Relaxed structures: TiW2CN2

In TiW2CN2, every W atom was replaced by Nb or Ta. Each began in the structure of TiW2CN2, and the atoms and the lattice relaxed within its symmetry.

TiW2CN2 (P-6m2), relaxed in PBEsol (VASP):
{"group": "P-6m2", "cell": {"a": 2.869, "c": 8.377}, "sites": [["C", "1e", "2/3", "1/3", 0], ["N", "2i", "2/3", "1/3", 0.3313], ["Ti", "1b", 0, 0, 0.5], ["W", "2g", 0, 0, 0.1684]]}

TiTa2CN2 (P-6m2), spin-polarized, relaxed in r2SCAN (VASP) (doubtful):
{"group": "P-6m2", "cell": {"a": 2.969, "c": 8.461}, "sites": [["C", "1e", "2/3", "1/3", 0], ["N", "2i", "2/3", "1/3", 0.3391], ["Ta", "2g", 0, 0, 0.1681], ["Ti", "1b", 0, 0, 0.5]]}

TiTa2CN2 (P-6m2), held on the lattice of TiW2CN2, spin-polarized, relaxed in PBEsol (VASP):
{"group": "P-6m2", "cell": {"a": 2.869, "c": 8.377}, "sites": [["C", "1e", "2/3", "1/3", 0], ["N", "2i", "2/3", "1/3", 0.3415], ["Ta", "2g", 0, 0, 0.1697], ["Ti", "1b", 0, 0, 0.5]]}
